B2Sc3N5 (R3m)

B2Sc3N5 was built from Ga2Al3N5 (R3m; itself made from AlN by substitution) by replacing Al by Sc, then replacing Ga by B.

Method
Structure relaxed by r2SCAN in a DFT program. Also run on that structure: the hybrid HSE06. Relaxed separately: PBEsol.

Computing times, on virtual CPUs of a shared AMD EPYC server
Method | k-points | One run
r2SCAN | 10×10×10 | 1.7 min on 1 CPU
PBEsol | 10×10×10 | 63 s on 1 CPU
r2SCAN (second run) | 10×10×10 | 52 s on 1 CPU
HSE06 | 6×6×6 | 44 s on 2 CPUs
One run is the wall time to compute the 10-atom cell from scratch, at fixed geometry with those k-points, plus any analysis of its bands, orbitals and charges, which differs between methods.

A machine-learned potential finds that this structure, once disturbed, distorts and gains at least 557 meV per atom.

Structure
The crystal is trigonal (R3m). Its primitive cell in fractional coordinates:
a, b, c = 3.137, 3.137, 13.1 Å; α, β, γ = 96.88°, 90°, 120°
N 0.3465 0.693 0.0394
N 0.756 0.5121 0.2681
N 0.1415 0.2831 0.4246
N 0.5517 0.1034 0.655
N 0.961 0.9219 0.8829
Sc 0.4001 0.8002 0.2004
Sc 0.1952 0.3905 0.5857
Sc 0.6048 0.2097 0.8145
B 0.999 0.998 0.997
B 0.7941 0.5882 0.3823

Sc has 4 N at 2.01 to 2.09 Å; B has 4 N at 1.48 to 1.89 Å.

Stability
At 0 K, r2SCAN finds it unstable, with imaginary vibration at the zone centre (down to 218i cm⁻¹).

Properties
Band gap (eV): r2SCAN gives 2.55, HSE06 gives 3.30, PBEsol gives 2.14
Formation energy (eV/atom): r2SCAN gives −0.930, PBEsol gives −0.881
Volume per atom (Å³): r2SCAN gives 11.06, PBEsol gives 10.81
Harmonic-mean hole mass (m_e): r2SCAN gives 6.27, PBEsol gives 4.87
Long-wavelength refractive index: r2SCAN gives 2.63, PBEsol gives 2.76
Highest TO phonon at Γ (cm⁻¹): r2SCAN gives 1148, PBEsol gives 1109

In r2SCAN the gap is indirect; the valence edge is mainly N p; the conduction edge is mainly Sc d.